Relaxed structures: YAuBi2

In YAuBi2, one Bi atom in 16 was replaced by In, Sn or Pb. All runs used one cell of 32 atoms, in which the atoms and the lattice relaxed.

YAuBi2 (P4/mmm), relaxed in r2SCAN:
{"group": "P4/mmm", "cell": {"a": 4.859, "c": 4.357}, "sites": [["Au", "1c", 0.5, 0.5, 0], ["Bi", "2e", 0, 0.5, 0.5], ["Y", "1a", 0, 0, 0]]}

YAuBi2 (P4/mmm), relaxed in PBEsol:
{"group": "P4/mmm", "cell": {"a": 4.798, "c": 4.304}, "sites": [["Au", "1c", 0.5, 0.5, 0], ["Bi", "2e", 0, 0.5, 0.5], ["Y", "1a", 0, 0, 0]]}

YAuBi2 (P4/mmm), relaxed in r2SCAN+rVV10+SOC:
{"group": "P4/mmm", "cell": {"a": 4.899, "c": 4.214}, "sites": [["Au", "1c", 0.5, 0.5, 0], ["Bi", "2e", 0, 0.5, 0.5], ["Y", "1a", 0, 0, 0]]}

YAuBi2 (P4/mmm), relaxed in HSE06:
{"group": "P4/mmm", "cell": {"a": 4.843, "c": 4.361}, "sites": [["Au", "1c", 0.5, 0.5, 0], ["Bi", "2e", 0, 0.5, 0.5], ["Y", "1a", 0, 0, 0]]}

YAuBi2 (P4/mmm), relaxed in HISS:
{"group": "P4/mmm", "cell": {"a": 4.852, "c": 4.336}, "sites": [["Au", "1c", 0.5, 0.5, 0], ["Bi", "2e", 0, 0.5, 0.5], ["Y", "1a", 0, 0, 0]]}

In substituting for Bi in YAuBi2 (P4/mmm), 1 in 16, relaxed in r2SCAN (doubtful: the cells may differ in a second way, such as a distortion that only some of them made, so their differences needn't come from the stated change):
{"group": "Immm", "cell": {"a": 9.561, "b": 9.903, "c": 17.388}, "sites": [["Au", "8m", 0.2199, 0.5, 0.1192], ["Au", "8m", 0.2409, 0.5, 0.3751], ["Bi", "2a", 0, 0, 0], ["Bi", "2b", 0, 0.5, 0.5], ["Bi", "2c", 0, 0, 0.5], ["Bi", "4i", 0, 0, 0.2632], ["Bi", "4j", 0, 0.5, 0.2431], ["Bi", "8k", 0.25, 0.25, 0.25], ["Bi", "8n", 0.2397, 0.2642, 0], ["In", "2d", 0, 0.5, 0], ["Y", "8l", 0, 0.226, 0.1292], ["Y", "8l", 0, 0.2572, 0.3785]]}

In substituting for Bi in YAuBi2 (P4/mmm), 1 in 16, relaxed in PBEsol:
{"group": "Immm", "cell": {"a": 9.486, "b": 9.653, "c": 17.237}, "sites": [["Au", "8m", 0.2316, 0, 0.1213], ["Au", "8m", 0.2468, 0, 0.3751], ["Bi", "2b", 0, 0.5, 0.5], ["Bi", "2c", 0, 0, 0.5], ["Bi", "2d", 0, 0.5, 0], ["Bi", "4i", 0, 0, 0.2473], ["Bi", "4j", 0, 0.5, 0.2564], ["Bi", "8k", 0.25, 0.25, 0.25], ["Bi", "8n", 0.2432, 0.2418, 0], ["In", "2a", 0, 0, 0], ["Y", "8l", 0, 0.2472, 0.3778], ["Y", "8l", 0, 0.2617, 0.1271]]}

In substituting for Bi in YAuBi2 (P4/mmm), 1 in 16, relaxed in HSE06 (doubtful: the cells may differ in a second way, such as a distortion that only some of them made, so their differences needn't come from the stated change):
{"group": "Immm", "cell": {"a": 9.543, "b": 9.877, "c": 17.337}, "sites": [["Au", "8m", 0.2276, 0.5, 0.1206], ["Au", "8m", 0.2431, 0.5, 0.3751], ["Bi", "2a", 0, 0, 0], ["Bi", "2b", 0, 0.5, 0.5], ["Bi", "2c", 0, 0, 0.5], ["Bi", "4i", 0, 0, 0.2614], ["Bi", "4j", 0, 0.5, 0.2435], ["Bi", "8k", 0.25, 0.25, 0.25], ["Bi", "8n", 0.2399, 0.2629, 0], ["In", "2d", 0, 0.5, 0], ["Y", "8l", 0, 0.2281, 0.129], ["Y", "8l", 0, 0.2548, 0.3785]]}

In substituting for Bi in YAuBi2 (P4/mmm), 1 in 16, relaxed in HISS (doubtful: the cells may differ in a second way, such as a distortion that only some of them made, so their differences needn't come from the stated change):
{"group": "Immm", "cell": {"a": 9.523, "b": 9.921, "c": 17.261}, "sites": [["Au", "8m", 0.2263, 0, 0.1205], ["Au", "8m", 0.2428, 0, 0.3752], ["Bi", "2b", 0, 0.5, 0.5], ["Bi", "2c", 0, 0, 0.5], ["Bi", "2d", 0, 0.5, 0], ["Bi", "4i", 0, 0, 0.243], ["Bi", "4j", 0, 0.5, 0.2623], ["Bi", "8k", 0.25, 0.25, 0.25], ["Bi", "8n", 0.2386, 0.2355, 0], ["In", "2a", 0, 0, 0], ["Y", "8l", 0, 0.2457, 0.3787], ["Y", "8l", 0, 0.2734, 0.1295]]}

Sn substituting for Bi in YAuBi2 (P4/mmm), 1 in 16, relaxed in r2SCAN:
{"group": "Immm", "cell": {"a": 9.658, "b": 9.747, "c": 17.426}, "sites": [["Au", "8m", 0.2319, 0.5, 0.1211], ["Au", "8m", 0.2476, 0.5, 0.376], ["Bi", "2a", 0, 0, 0], ["Bi", "2b", 0, 0.5, 0.5], ["Bi", "2c", 0, 0, 0.5], ["Bi", "4i", 0, 0, 0.2471], ["Bi", "4j", 0, 0.5, 0.2542], ["Bi", "8k", 0.25, 0.25, 0.25], ["Bi", "8n", 0.2471, 0.2513, 0], ["Sn", "2d", 0, 0.5, 0], ["Y", "8l", 0, 0.2447, 0.3761], ["Y", "8l", 0, 0.254, 0.1251]]}

Sn substituting for Bi in YAuBi2 (P4/mmm), 1 in 16, relaxed in PBEsol:
{"group": "Immm", "cell": {"a": 9.55, "b": 9.595, "c": 17.225}, "sites": [["Au", "8m", 0.2406, 0.5, 0.1228], ["Au", "8m", 0.2497, 0.5, 0.3757], ["Bi", "2a", 0, 0, 0], ["Bi", "2b", 0, 0.5, 0.5], ["Bi", "2c", 0, 0, 0.5], ["Bi", "4i", 0, 0, 0.2481], ["Bi", "4j", 0, 0.5, 0.2528], ["Bi", "8k", 0.25, 0.25, 0.25], ["Bi", "8n", 0.2473, 0.252, 0], ["Sn", "2d", 0, 0.5, 0], ["Y", "8l", 0, 0.2469, 0.3761], ["Y", "8l", 0, 0.2542, 0.1249]]}

Sn substituting for Bi in YAuBi2 (P4/mmm), 1 in 16, relaxed in HSE06:
{"group": "Immm", "cell": {"a": 9.625, "b": 9.693, "c": 17.47}, "sites": [["Au", "8m", 0.2382, 0.5, 0.122], ["Au", "8m", 0.2493, 0.5, 0.3757], ["Bi", "2a", 0, 0, 0], ["Bi", "2b", 0, 0.5, 0.5], ["Bi", "2c", 0, 0, 0.5], ["Bi", "4i", 0, 0, 0.2488], ["Bi", "4j", 0, 0.5, 0.2525], ["Bi", "8k", 0.25, 0.25, 0.25], ["Bi", "8n", 0.2465, 0.252, 0], ["Sn", "2d", 0, 0.5, 0], ["Y", "8l", 0, 0.2477, 0.3765], ["Y", "8l", 0, 0.2526, 0.1251]]}

Sn substituting for Bi in YAuBi2 (P4/mmm), 1 in 16, relaxed in HISS:
{"group": "Immm", "cell": {"a": 9.619, "b": 9.714, "c": 17.402}, "sites": [["Au", "8m", 0.237, 0.5, 0.1217], ["Au", "8m", 0.2493, 0.5, 0.3757], ["Bi", "2a", 0, 0, 0], ["Bi", "2b", 0, 0.5, 0.5], ["Bi", "2c", 0, 0, 0.5], ["Bi", "4i", 0, 0, 0.2489], ["Bi", "4j", 0, 0.5, 0.2528], ["Bi", "8k", 0.25, 0.25, 0.25], ["Bi", "8n", 0.246, 0.2523, 0], ["Sn", "2d", 0, 0.5, 0], ["Y", "8l", 0, 0.2475, 0.3766], ["Y", "8l", 0, 0.2521, 0.1255]]}

Pb substituting for Bi in YAuBi2 (P4/mmm), 1 in 16, relaxed in r2SCAN (doubtful: the cells may differ in a second way, such as a distortion that only some of them made, so their differences needn't come from the stated change):
{"group": "Immm", "cell": {"a": 9.694, "b": 9.966, "c": 17.151}, "sites": [["Au", "8m", 0.2445, 0, 0.3735], ["Au", "8m", 0.2473, 0, 0.1226], ["Bi", "2b", 0, 0.5, 0.5], ["Bi", "2c", 0, 0, 0.5], ["Bi", "2d", 0, 0.5, 0], ["Bi", "4i", 0, 0, 0.2336], ["Bi", "4j", 0, 0.5, 0.2646], ["Bi", "8k", 0.25, 0.25, 0.25], ["Bi", "8n", 0.2458, 0.2356, 0], ["Pb", "2a", 0, 0, 0], ["Y", "8l", 0, 0.2334, 0.3755], ["Y", "8l", 0, 0.2768, 0.128]]}

Pb substituting for Bi in YAuBi2 (P4/mmm), 1 in 16, relaxed in PBEsol:
{"group": "Immm", "cell": {"a": 9.573, "b": 9.61, "c": 17.224}, "sites": [["Au", "8m", 0.2462, 0.5, 0.1248], ["Au", "8m", 0.2488, 0.5, 0.3749], ["Bi", "2a", 0, 0, 0], ["Bi", "2b", 0, 0.5, 0.5], ["Bi", "2c", 0, 0, 0.5], ["Bi", "4i", 0, 0, 0.2535], ["Bi", "4j", 0, 0.5, 0.247], ["Bi", "8k", 0.25, 0.25, 0.25], ["Bi", "8n", 0.2475, 0.254, 0], ["Pb", "2d", 0, 0.5, 0], ["Y", "8l", 0, 0.2427, 0.1259], ["Y", "8l", 0, 0.2535, 0.3761]]}

Pb substituting for Bi in YAuBi2 (P4/mmm), 1 in 16, relaxed in r2SCAN+rVV10+SOC (doubtful: the cells may differ in a second way, such as a distortion that only some of them made, so their differences needn't come from the stated change):
{"group": "Immm", "cell": {"a": 9.727, "b": 9.915, "c": 16.831}, "sites": [["Au", "8m", 0.2473, 0, 0.3733], ["Au", "8m", 0.2488, 0, 0.1229], ["Bi", "2b", 0, 0.5, 0.5], ["Bi", "2c", 0, 0, 0.5], ["Bi", "2d", 0, 0.5, 0], ["Bi", "4i", 0, 0, 0.2345], ["Bi", "4j", 0, 0.5, 0.2643], ["Bi", "8k", 0.25, 0.25, 0.25], ["Bi", "8n", 0.2465, 0.2362, 0], ["Pb", "2a", 0, 0, 0], ["Y", "8l", 0, 0.2327, 0.375], ["Y", "8l", 0, 0.2729, 0.1275]]}

Pb substituting for Bi in YAuBi2 (P4/mmm), 1 in 16, relaxed in HSE06 (doubtful: the cells may differ in a second way, such as a distortion that only some of them made, so their differences needn't come from the stated change):
{"group": "Immm", "cell": {"a": 9.701, "b": 9.889, "c": 17.139}, "sites": [["Au", "8m", 0.2452, 0.5, 0.3739], ["Au", "8m", 0.2466, 0.5, 0.1234], ["Bi", "2a", 0, 0, 0], ["Bi", "2b", 0, 0.5, 0.5], ["Bi", "2c", 0, 0, 0.5], ["Bi", "4i", 0, 0, 0.2617], ["Bi", "4j", 0, 0.5, 0.2371], ["Bi", "8k", 0.25, 0.25, 0.25], ["Bi", "8n", 0.2458, 0.2623, 0], ["Pb", "2d", 0, 0.5, 0], ["Y", "8l", 0, 0.2272, 0.1277], ["Y", "8l", 0, 0.2621, 0.376]]}

Pb substituting for Bi in YAuBi2 (P4/mmm), 1 in 16, relaxed in HISS (doubtful: the cells may differ in a second way, such as a distortion that only some of them made, so their differences needn't come from the stated change):
{"group": "Immm", "cell": {"a": 9.701, "b": 9.909, "c": 17.065}, "sites": [["Au", "8m", 0.2449, 0.5, 0.374], ["Au", "8m", 0.2463, 0.5, 0.1235], ["Bi", "2a", 0, 0, 0], ["Bi", "2b", 0, 0.5, 0.5], ["Bi", "2c", 0, 0, 0.5], ["Bi", "4i", 0, 0, 0.2618], ["Bi", "4j", 0, 0.5, 0.2369], ["Bi", "8k", 0.25, 0.25, 0.25], ["Bi", "8n", 0.2455, 0.2636, 0], ["Pb", "2d", 0, 0.5, 0], ["Y", "8l", 0, 0.2271, 0.1278], ["Y", "8l", 0, 0.2613, 0.376]]}
